Relaxed structures: In2Si2O7

In In2Si2O7, one Si atom in 8 was replaced by B, Fe or Ga. All runs used one cell of 44 atoms, in which the atoms and the lattice relaxed.

In2Si2O7 (C2/m), relaxed in r2SCAN+rVV10:
{"group": "C2/m", "cell": {"a": 6.639, "b": 8.603, "c": 4.699, "beta": 102.7}, "sites": [["In", "4g", 0, 0.3071, 0], ["O", "2c", 0, 0, 0.5], ["O", "4i", 0.11, 0.5, 0.2819], ["O", "8j", 0.2358, 0.1564, 0.2195], ["Si", "4i", 0.2208, 0, 0.4109]]}

B substituting for Si in In2Si2O7 (C2/m), 1 in 8, spin-polarized, relaxed in HSE06:
44
Lattice="4.3255 4.3205 -4.5545 4.3255 -4.3205 -4.5545 -4.5184 0 -9.1505" pbc="T T T"
O 3.773 0 -15.938
Si 2.197 0 -15.55
O 1.841 -1.332 -14.673
O 1.841 1.332 -14.673
In -0.172 -1.689 -13.688
In -0.172 1.689 -13.688
O 1.056 -3.099 -12.734
O 4.411 -1.346 -12.69
O 4.411 1.346 -12.69
O 1.056 3.099 -12.734
O 0.246 0 -12.408
O 6.797 0 -12.445
Si 4.127 0 -11.812
O 2.581 0 -11.379
Si 1.019 0 -10.986
Si 7.603 0 -11.017
O -1.655 0 -10.439
O 4.933 0 -10.402
O 0.729 -1.335 -10.1
O 0.729 1.335 -10.1
In 2.042 -2.628 -9.132
In -1.282 -1.627 -9.084
In 5.371 -1.65 -9.1
In -1.282 1.627 -9.084
In 5.371 1.65 -9.1
In 2.042 2.628 -9.132
O 3.398 -1.335 -8.117
O 3.398 1.335 -8.117
O -0.79 0 -7.793
O 5.91 0 -7.816
B -3.586 0 -7.47
Si 3.123 0 -7.221
O 1.573 0 -6.783
Si 0.021 0 -6.401
O -2.828 0 -6.069
O 3.94 0 -5.828
O 2.991 -2.965 -5.601
O 2.991 2.965 -5.601
O -0.324 -1.34 -5.539
O -0.324 1.34 -5.539
O 2.36 -1.345 -3.576
O 2.36 1.345 -3.576
Si 2.069 0 -2.7
O 0.502 0 -2.333

B substituting for Si in In2Si2O7 (C2/m), 1 in 8, spin-polarized, relaxed in PBEsol:
44
Lattice="4.3232 4.3302 -4.5604 4.3232 -4.3302 -4.5604 -4.5153 0 -9.1618" pbc="T T T"
O 3.746 0 -15.991
Si 2.165 0 -15.546
O 1.829 -1.35 -14.685
O 1.829 1.35 -14.685
In -0.171 -1.706 -13.699
In -0.171 1.706 -13.699
O 1.078 -3.097 -12.717
O 4.409 -1.359 -12.698
O 4.409 1.359 -12.698
O 1.078 3.097 -12.717
O 6.774 0 -12.471
O 0.232 0 -12.436
Si 4.129 0 -11.824
O 2.577 0 -11.375
Si 1.001 0 -11.001
Si 7.583 0 -11.038
O -1.649 0 -10.444
O 4.953 0 -10.411
O 0.701 -1.349 -10.123
O 0.701 1.349 -10.123
In 2.028 -2.658 -9.189
In 2.028 2.658 -9.189
In 5.361 -1.667 -9.121
In -1.279 -1.631 -9.083
In -1.279 1.631 -9.083
In 5.361 1.667 -9.121
O 3.395 -1.349 -8.141
O 3.395 1.349 -8.141
O -0.763 0 -7.82
O 5.923 0 -7.836
B -3.536 0 -7.416
Si 3.133 0 -7.241
O 1.593 0 -6.749
Si 0.024 0 -6.407
O -2.827 0 -6.064
O 3.992 0 -5.857
O 2.983 -2.961 -5.612
O -0.326 -1.355 -5.558
O -0.326 1.355 -5.558
O 2.983 2.961 -5.612
O 2.367 -1.359 -3.576
O 2.367 1.359 -3.576
Si 2.073 0 -2.702
O 0.497 0 -2.345

B substituting for Si in In2Si2O7 (C2/m), 1 in 8, spin-polarized, relaxed in r2SCAN:
44
Lattice="4.3336 4.3201 -4.5497 4.3336 -4.3201 -4.5497 -4.5268 0 -9.1408" pbc="T T T"
O 3.775 0 -15.927
Si 2.194 0 -15.526
O 1.839 -1.336 -14.659
O 1.839 1.336 -14.659
In -0.172 -1.695 -13.673
In -0.172 1.695 -13.673
O 1.07 -3.094 -12.704
O 4.419 -1.348 -12.669
O 4.419 1.348 -12.669
O 1.07 3.094 -12.704
O 0.249 0 -12.402
O 6.809 0 -12.437
Si 4.132 0 -11.793
O 2.584 0 -11.358
Si 1.018 0 -10.979
Si 7.616 0 -11.011
O -1.664 0 -10.424
O 4.943 0 -10.387
O 0.716 -1.337 -10.097
O 0.716 1.337 -10.097
In 2.04 -2.636 -9.141
In 5.378 -1.657 -9.093
In -1.282 -1.63 -9.071
In -1.282 1.63 -9.071
In 5.378 1.657 -9.093
In 2.04 2.636 -9.141
O 3.404 -1.338 -8.111
O 3.404 1.338 -8.111
O -0.782 0 -7.791
O 5.938 0 -7.813
B -3.567 0 -7.434
Si 3.126 0 -7.216
O 1.579 0 -6.766
Si 0.022 0 -6.396
O -2.838 0 -6.051
O 3.957 0 -5.829
O 2.994 -2.963 -5.6
O 2.994 2.963 -5.6
O -0.326 -1.343 -5.541
O -0.326 1.343 -5.541
O 2.369 -1.348 -3.568
O 2.369 1.348 -3.568
Si 2.071 0 -2.694
O 0.501 0 -2.336

B substituting for Si in In2Si2O7 (C2/m), 1 in 8, spin-polarized, relaxed in r2SCAN+rVV10:
44
Lattice="4.3225 4.3057 -4.5337 4.3225 -4.3057 -4.5337 -4.5285 0 -9.1213" pbc="T T T"
O 3.755 0 -15.874
Si 2.172 0 -15.486
O 1.815 -1.336 -14.623
O 1.815 1.336 -14.623
In -0.185 -1.695 -13.639
In -0.185 1.695 -13.639
O 1.059 -3.08 -12.664
O 1.059 3.08 -12.664
O 4.403 -1.347 -12.628
O 4.403 1.347 -12.628
O 0.237 0 -12.375
O 6.785 0 -12.404
Si 4.116 0 -11.754
O 2.569 0 -11.32
Si 1 0 -10.952
Si 7.59 0 -10.981
O -1.671 0 -10.393
O 4.928 0 -10.351
O 0.698 -1.338 -10.074
O 0.698 1.338 -10.074
In 2.028 -2.623 -9.117
In 5.362 -1.656 -9.064
In 5.362 1.656 -9.064
In 2.028 2.623 -9.117
In -1.291 -1.629 -9.046
In -1.291 1.629 -9.046
O 3.394 -1.338 -8.085
O 3.394 1.338 -8.085
O -0.791 0 -7.773
O 5.925 0 -7.793
B -3.565 0 -7.411
Si 3.118 0 -7.193
O 1.571 0 -6.747
Si 0.015 0 -6.381
O -2.833 0 -6.034
O 3.948 0 -5.809
O 2.98 -2.948 -5.589
O 2.98 2.948 -5.589
O -0.333 -1.344 -5.53
O -0.333 1.344 -5.53
O 2.368 -1.348 -3.553
O 2.368 1.348 -3.553
Si 2.069 0 -2.682
O 0.498 0 -2.334

Fe substituting for Si in In2Si2O7 (C2/m), 1 in 8, spin-polarized, relaxed in HSE06:
44
Lattice="4.2872 4.3663 -4.6695 4.2872 -4.3663 -4.6695 -4.4648 0 -9.368" pbc="T T T"
O 3.74 0 -16.571
Si 2.193 0 -16.069
O 1.848 -1.32 -15.194
O 1.848 1.32 -15.194
O 1.216 -2.837 -13.16
O 1.216 2.837 -13.16
O 4.361 -1.362 -12.953
O 4.361 1.362 -12.953
O 0.239 0 -12.707
O 6.773 0 -12.621
Si 4.084 0 -12.076
O 2.541 0 -11.649
Si 0.987 0 -11.254
Si 7.568 0 -11.207
O -1.56 0 -10.719
O 4.873 0 -10.652
O 0.743 -1.345 -10.328
O 0.743 1.345 -10.328
In -1.203 -1.733 -9.446
In -1.203 1.733 -9.446
In 5.322 -1.659 -9.334
In 5.322 1.659 -9.334
In 2.037 -2.684 -9.237
In 2.037 2.684 -9.237
O 3.346 -1.343 -8.3
O 3.346 1.343 -8.3
O 5.781 0 -8.069
O -1.134 0 -7.828
Fe -3.114 0 -7.473
Si 2.99 0 -7.446
O 1.376 0 -7.218
Si -0.087 0 -6.523
O 3.723 0 -5.997
O -2.707 0 -5.761
O 2.982 -3.005 -5.682
O 2.982 3.005 -5.682
O -0.277 -1.349 -5.635
O -0.277 1.349 -5.635
In 4.291 -1.634 -4.716
In 4.291 1.634 -4.716
O 2.326 -1.342 -3.668
O 2.326 1.342 -3.668
Si 2.078 0 -2.765
O 0.545 0 -2.276

Fe substituting for Si in In2Si2O7 (C2/m), 1 in 8, spin-polarized, relaxed in PBEsol:
44
Lattice="4.2776 4.371 -4.6715 4.2776 -4.371 -4.6715 -4.4853 0 -9.4002" pbc="T T T"
O 3.701 0 -16.597
Si 2.144 0 -16.099
O 1.801 -1.335 -15.226
O 1.801 1.335 -15.226
O 1.187 -2.828 -13.166
O 1.187 2.828 -13.166
O 4.345 -1.375 -12.968
O 4.345 1.375 -12.968
O 0.194 0 -12.746
O 6.744 0 -12.645
Si 4.066 0 -12.093
O 2.512 0 -11.679
Si 0.946 0 -11.283
Si 7.539 0 -11.221
O -1.558 0 -10.743
O 4.86 0 -10.66
O 0.717 -1.36 -10.357
O 0.717 1.36 -10.357
In -1.22 -1.735 -9.459
In -1.22 1.735 -9.459
In 2.022 -2.681 -9.26
In 5.303 -1.668 -9.345
In 5.303 1.668 -9.345
In 2.022 2.681 -9.26
O 3.343 -1.357 -8.308
O 3.343 1.357 -8.308
O 5.749 0 -8.075
O -1.156 0 -7.87
Fe -3.134 0 -7.494
Si 2.982 0 -7.459
O 1.357 0 -7.255
Si -0.111 0 -6.551
O 3.709 0 -5.998
O -2.703 0 -5.78
O 2.961 -2.997 -5.696
O -0.296 -1.362 -5.662
O -0.296 1.362 -5.662
O 2.961 2.997 -5.696
In 4.282 -1.64 -4.724
In 4.282 1.64 -4.724
O 2.328 -1.357 -3.666
O 2.328 1.357 -3.666
Si 2.089 0 -2.763
O 0.55 0 -2.263

Fe substituting for Si in In2Si2O7 (C2/m), 1 in 8, spin-polarized, relaxed in r2SCAN:
44
Lattice="4.297 4.361 -4.6598 4.297 -4.361 -4.6598 -4.4895 0 -9.362" pbc="T T T"
O 3.72 0 -16.569
Si 2.177 0 -16.05
O 1.833 -1.324 -15.176
O 1.833 1.324 -15.176
O 1.212 -2.815 -13.122
O 1.212 2.815 -13.122
O 4.371 -1.365 -12.925
O 4.371 1.365 -12.925
O 0.229 0 -12.696
O 6.79 0 -12.606
Si 4.089 0 -12.054
O 2.542 0 -11.636
Si 0.986 0 -11.248
Si 7.581 0 -11.191
O -1.584 0 -10.699
O 4.879 0 -10.63
O 0.734 -1.346 -10.324
O 0.734 1.346 -10.324
In -1.211 -1.731 -9.429
In -1.211 1.731 -9.429
In 5.33 -1.665 -9.317
In 5.33 1.665 -9.317
In 2.037 -2.675 -9.229
In 2.037 2.675 -9.229
O 3.358 -1.347 -8.284
O 3.358 1.347 -8.284
O 5.783 0 -8.052
O -1.135 0 -7.836
Fe -3.143 0 -7.468
Si 2.996 0 -7.434
O 1.378 0 -7.22
Si -0.089 0 -6.531
O 3.723 0 -5.982
O 2.98 -2.998 -5.677
O -2.738 0 -5.748
O 2.98 2.998 -5.677
O -0.288 -1.349 -5.642
O -0.288 1.349 -5.642
In 4.3 -1.636 -4.706
In 4.3 1.636 -4.706
O 2.333 -1.343 -3.653
O 2.333 1.343 -3.653
Si 2.079 0 -2.75
O 0.544 0 -2.265

Fe substituting for Si in In2Si2O7 (C2/m), 1 in 8, spin-polarized, relaxed in r2SCAN+rVV10:
44
Lattice="4.2864 4.3449 -4.6421 4.2864 -4.3449 -4.6421 -4.4933 0 -9.3399" pbc="T T T"
O 3.692 0 -16.535
Si 2.153 0 -16.006
O 1.81 -1.323 -15.132
O 1.81 1.323 -15.132
O 1.2 -2.793 -13.07
O 1.2 2.793 -13.07
O 4.357 -1.367 -12.878
O 4.357 1.367 -12.878
O 0.213 0 -12.663
O 6.771 0 -12.57
Si 4.075 0 -12.011
O 2.527 0 -11.602
Si 0.97 0 -11.219
Si 7.557 0 -11.154
O -1.591 0 -10.661
O 4.863 0 -10.59
O 0.721 -1.345 -10.297
O 0.721 1.345 -10.297
In -1.217 -1.729 -9.399
In -1.217 1.729 -9.399
In 5.313 -1.664 -9.285
In 5.313 1.664 -9.285
In 2.026 -2.66 -9.204
In 2.026 2.66 -9.204
O 3.352 -1.348 -8.253
O 3.352 1.348 -8.253
O 5.759 0 -8.024
O -1.144 0 -7.82
Fe -3.147 0 -7.45
Si 2.99 0 -7.409
O 1.369 0 -7.213
Si -0.096 0 -6.521
O 3.707 0 -5.955
O 2.966 -2.981 -5.663
O -2.752 0 -5.731
O 2.966 2.981 -5.663
O -0.296 -1.348 -5.633
O -0.296 1.348 -5.633
In 4.29 -1.635 -4.689
In 4.29 1.635 -4.689
O 2.331 -1.343 -3.634
O 2.331 1.343 -3.634
Si 2.078 0 -2.734
O 0.543 0 -2.251

Ga substituting for Si in In2Si2O7 (C2/m), 1 in 8, spin-polarized, relaxed in HSE06:
44
Lattice="4.3491 4.3758 -4.6936 4.3491 -4.3758 -4.6936 -4.4175 0 -9.3112" pbc="T T T"
O 3.841 0 -16.33
Si 2.247 0 -15.962
O 1.915 -1.342 -15.136
O 5.907 0 -15.147
O 1.915 1.342 -15.136
O 1.341 -2.801 -13.116
O 1.341 2.801 -13.116
O 4.491 -1.36 -12.965
O 4.491 1.36 -12.965
O 0.315 0 -12.663
O 6.903 0 -12.67
Si 4.193 0 -12.095
O 2.65 0 -11.653
Si 7.702 0 -11.253
Si 1.098 0 -11.232
O -1.514 0 -10.68
O 4.99 0 -10.671
O 0.834 -1.341 -10.308
O 0.834 1.341 -10.308
In -1.135 -1.719 -9.397
In 5.423 -1.669 -9.376
In -1.135 1.719 -9.397
In 5.423 1.669 -9.376
In 2.113 -2.691 -9.252
In 2.113 2.691 -9.252
O 3.447 -1.34 -8.328
O 3.447 1.34 -8.328
O 5.955 0 -8.112
O -0.92 0 -7.893
Ga -3.079 0 -7.575
Si 3.107 0 -7.458
O 1.526 0 -7.112
Si 0.014 0 -6.544
O 3.882 0 -6.034
O 3.047 -3.018 -5.697
O 3.047 3.018 -5.697
O -0.26 -1.336 -5.642
O -0.26 1.336 -5.642
In 4.349 -1.637 -4.722
In 4.349 1.637 -4.722
O 2.351 -1.338 -3.696
O 2.351 1.338 -3.696
Si 2.089 0 -2.786
O 0.551 0 -2.3

Ga substituting for Si in In2Si2O7 (C2/m), 1 in 8, spin-polarized, relaxed in PBEsol:
44
Lattice="4.3418 4.3733 -4.6861 4.3418 -4.3733 -4.6861 -4.462 0 -9.3448" pbc="T T T"
O 3.742 0 -16.381
Si 2.173 0 -15.981
O 1.84 -1.358 -15.156
O 1.84 1.358 -15.156
O 1.3 -2.784 -13.095
O 1.3 2.784 -13.095
O 4.466 -1.37 -12.973
O 4.466 1.37 -12.973
O 0.253 0 -12.688
O 6.863 0 -12.666
Si 4.168 0 -12.103
O 2.613 0 -11.671
Si 1.049 0 -11.253
Si 7.671 0 -11.247
O -1.549 0 -10.696
O 4.971 0 -10.671
O 0.791 -1.352 -10.329
O 0.791 1.352 -10.329
In -1.174 -1.719 -9.407
In 5.401 -1.683 -9.384
In -1.174 1.719 -9.407
In 5.401 1.683 -9.384
In 2.092 -2.684 -9.271
In 2.092 2.684 -9.271
O 3.443 -1.354 -8.329
O 3.443 1.354 -8.329
O 5.898 0 -8.104
O -0.942 0 -7.936
Ga -3.16 0 -7.571
Si 3.101 0 -7.459
O 1.511 0 -7.133
Si -0.014 0 -6.575
O 3.881 0 -6.027
O -2.736 0 -5.782
O 3.024 -3.005 -5.697
O -0.278 -1.35 -5.672
O -0.278 1.35 -5.672
O 3.024 3.005 -5.697
In 4.343 -1.647 -4.707
In 4.343 1.647 -4.707
O 2.353 -1.351 -3.686
O 2.353 1.351 -3.686
Si 2.095 0 -2.777
O 0.547 0 -2.297

Ga substituting for Si in In2Si2O7 (C2/m), 1 in 8, spin-polarized, relaxed in r2SCAN:
44
Lattice="4.3566 4.3669 -4.6775 4.3566 -4.3669 -4.6775 -4.4567 0 -9.3086" pbc="T T T"
O 3.782 0 -16.337
Si 2.209 0 -15.936
O 1.876 -1.345 -15.111
O 5.94 0 -15.113
O 1.876 1.345 -15.111
O 1.321 -2.787 -13.067
O 1.321 2.787 -13.067
O 4.488 -1.36 -12.936
O 4.488 1.36 -12.936
O 0.292 0 -12.646
O 6.909 0 -12.638
Si 4.185 0 -12.068
O 2.639 0 -11.635
Si 1.084 0 -11.221
Si 7.708 0 -11.225
O -1.554 0 -10.662
O 4.984 0 -10.645
O 0.813 -1.341 -10.299
O 0.813 1.341 -10.299
In -1.161 -1.715 -9.379
In 5.424 -1.677 -9.359
In -1.161 1.715 -9.379
In 5.424 1.677 -9.359
In 2.107 -2.678 -9.24
In 2.107 2.678 -9.24
O 3.455 -1.343 -8.305
O 3.455 1.343 -8.305
O 5.941 0 -8.087
O -0.926 0 -7.904
Ga -3.146 0 -7.553
Si 3.108 0 -7.436
O 1.523 0 -7.106
Si 0.003 0 -6.554
O 3.882 0 -6.011
O 3.042 -3.008 -5.685
O -0.272 -1.338 -5.651
O -0.272 1.338 -5.651
O 3.042 3.008 -5.685
In 4.357 -1.642 -4.698
In 4.357 1.642 -4.698
O 2.356 -1.34 -3.676
O 2.356 1.34 -3.676
Si 2.088 0 -2.768
O 0.547 0 -2.291

Ga substituting for Si in In2Si2O7 (C2/m), 1 in 8, spin-polarized, relaxed in r2SCAN+rVV10:
44
Lattice="4.3444 4.3511 -4.6614 4.3444 -4.3511 -4.6614 -4.4579 0 -9.2894" pbc="T T T"
O 3.763 0 -16.29
Si 2.188 0 -15.898
O 1.852 -1.346 -15.076
O 5.909 0 -15.065
O 1.852 1.346 -15.076
O 1.31 -2.766 -13.018
O 1.31 2.766 -13.018
O 4.473 -1.361 -12.894
O 4.473 1.361 -12.894
O 0.275 0 -12.617
O 6.884 0 -12.606
Si 4.17 0 -12.03
O 2.623 0 -11.605
Si 1.068 0 -11.195
Si 7.68 0 -11.193
O -1.561 0 -10.629
O 4.967 0 -10.609
O 0.799 -1.34 -10.275
O 0.799 1.34 -10.275
In -1.167 -1.716 -9.357
In -1.167 1.716 -9.357
In 5.405 -1.676 -9.329
In 5.405 1.676 -9.329
In 2.095 -2.663 -9.217
In 2.095 2.663 -9.217
O 3.448 -1.343 -8.277
O 3.448 1.343 -8.277
O 5.923 0 -8.066
O -0.935 0 -7.89
Ga -3.14 0 -7.536
Si 3.099 0 -7.412
O 1.512 0 -7.096
Si -0.007 0 -6.543
O 3.866 0 -5.986
O 3.026 -2.992 -5.673
O 3.026 2.992 -5.673
O -0.282 -1.338 -5.642
O -0.282 1.338 -5.642
In 4.344 -1.641 -4.681
In 4.344 1.641 -4.681
O 2.353 -1.34 -3.66
O 2.353 1.34 -3.66
Si 2.086 0 -2.755
O 0.544 0 -2.282
